Cubic Ba2CrSbO6 from first principles

The starting structure is that of Sr2MnSbO6 (I4mm), with Mn replaced by Cr, and Sr replaced by Ba.

VASP relaxed the atoms and the lattice in PBE+U, with PBE PAW potentials (O, Cr_pv, Sb, Ba_sv_GW), a 520 eV cutoff, Gaussian smearing of 0.05 eV, U = 3.7 eV on Cr d and 4×4×3 k-points along the computed cell's own vectors. r2SCAN was run once at that geometry, with no U, from the same starting spins. Its potential for Cr has the 3p shell in the core. The spins are collinear and spin–orbit coupling is left out, so no moment has an orbital part. An atom's moment is the part within a sphere round it, so the atoms' moments needn't add up to the cell's. In a test, such moments on V to Ni lay typically 0.2 to 0.4 μB from measured ordered moments. In a test, a search of spin orders like the one below ended with antiparallel spins for three in four known antiferromagnets, and with parallel ones for seven in eight ferromagnets.

Computing times, on virtual CPUs of a shared server
Method | k-points | Work | Runs | Total CPU time
PBE+U (VASP) | 4×4×3 | 1 cell of 20 atoms, relaxed | 7 | 1.7 h
r2SCAN (VASP) | 4×4×3 | 1 cell of 20 atoms, fixed geometry | 1 | 48 min
A total includes any relaxation, mostly from another method's geometry, and further runs for band edges, spin states, other properties or references, whose cells and meshes can differ.

The PBE+U formation energy is against the pure elements, each relaxed by the same method but with no U on Cr. It includes the fitted corrections of Wang et al. (2021) that the Materials Project uses: −0.687 eV for each O and −1.999 eV for each Cr. In a test on known compounds, such values lay typically 0.05 eV per atom from measured enthalpies, and over 0.18 in one case of ten. It doesn't show whether the crystal is stable against other compounds.

The crystal is cubic (Fm-3m). Its 20-atom cell in JSON:
{"lattice_angstrom": [[-2.8843, 2.8843, 4.079], [2.8843, -2.8843, 4.079], [5.7686, 5.7686, 0.0]], "species": ["O", "O", "O", "O", "O", "O", "O", "O", "O", "O", "O", "O", "Cr", "Cr", "Sb", "Sb", "Ba", "Ba", "Ba", "Ba"], "fractional": [[0.5059, 0.5059, 0.0], [0.5059, 0.0109, 0.0], [0.7584, 0.7584, 0.2525], [0.0109, 0.5059, 0.0], [0.0109, 0.0109, 0.0], [0.2584, 0.2584, 0.2475], [0.0059, 0.0059, 0.5], [0.0059, 0.5109, 0.5], [0.2584, 0.2584, 0.7525], [0.5109, 0.0059, 0.5], [0.5109, 0.5109, 0.5], [0.7584, 0.7584, 0.7475], [0.7584, 0.7584, 0.0], [0.2584, 0.2584, 0.5], [0.2584, 0.2584, 0.0], [0.7584, 0.7584, 0.5], [0.7584, 0.2584, 0.25], [0.2584, 0.7584, 0.25], [0.2584, 0.7584, 0.75], [0.7584, 0.2584, 0.75]]}

Spin moments in μB, in the same order of atoms:
PBE+U: 0.01 0.01 0.01 0.01 0.01 −0.01 −0.01 −0.01 −0.01 −0.01 −0.01 0.01 2.89 −2.89 0.00 0.00 0.00 0.00 0.00 0.00
r2SCAN: 0.02 0.02 0.02 0.02 0.02 −0.02 −0.02 −0.02 −0.02 −0.02 −0.02 0.02 2.83 −2.83 0.00 0.00 0.00 0.00 0.00 0.00

Property | Method and value
Net spin moment of the 20-atom cell | PBE+U gives 0.00 μB, r2SCAN gives 0.00 μB
Formation energy | PBE+U gives −2.635 eV/atom
Volume | PBE+U gives 13.57 Å³ per atom

In PBE+U the state given has antiparallel spins that cancel, and a gap at the computed k-points. Its spins started with sizes of 4 μB on Cr. The cell was doubled to hold this order. The crystal was first relaxed from a start with parallel spins, and two other patterns of signs were then tried at that geometry. The lower lay 5 meV per atom of Cr below the first state, so it was relaxed in its turn and is the one given. The first had parallel spins, with a net moment of 6.00 μB for this cell. So small a difference leaves the true order open. The relaxation kept the symmetry of the atoms and their starting spins. Any distortions of under 0.02 Å were then averaged out. The crystal started in the space group I4mm and ended in Fm-3m. That change may belong to this one state at 0 K, and need not be seen in a sample.